BiTaO2Se2 (P3m1)

This crystal was built from BiTaS2Se2 (P3m1; itself made from MoSSe by substitution) by replacing S by O.

Structure relaxed by PBE+D3(BJ) in a DFT program.

Computing times, on virtual CPUs of a shared Intel Xeon (Granite Rapids) server
Method | k-points | One run
PBE+D3(BJ) | 14×14×3 | 68 s on 1 CPU
One run is the wall time to compute the 6-atom cell from scratch, at fixed geometry with those k-points, plus any analysis of its bands, orbitals and charges, which differs between methods.

A machine-learned potential finds that this structure, once disturbed, distorts and gains at least 199 meV per atom. The density of states is a broadened average over interpolated bands, and can be 20% or more from the value at the Fermi level itself.

Property | PBE+D3(BJ)
Formation energy (eV/atom) | −0.800
Volume per atom (Å³) | 18.77
Density of states at E_F (states/eV per atom) | 0.75

It has no band gap in PBE+D3(BJ), and the states at the Fermi level are mainly Ta d and Se p.

The crystal is trigonal, P3m1 (No. 156), with a = 3.285 Å, c = 12.051 Å. Its sites are O 1b (1/3, 2/3, 0.3852), 1c (2/3, 1/3, 0.5809); Se 1c (2/3, 1/3, 0.8886), 1b (1/3, 2/3, 0.1564); Ta 1a (0, 0, 0.3057); Bi 1a (0, 0, 0.6832).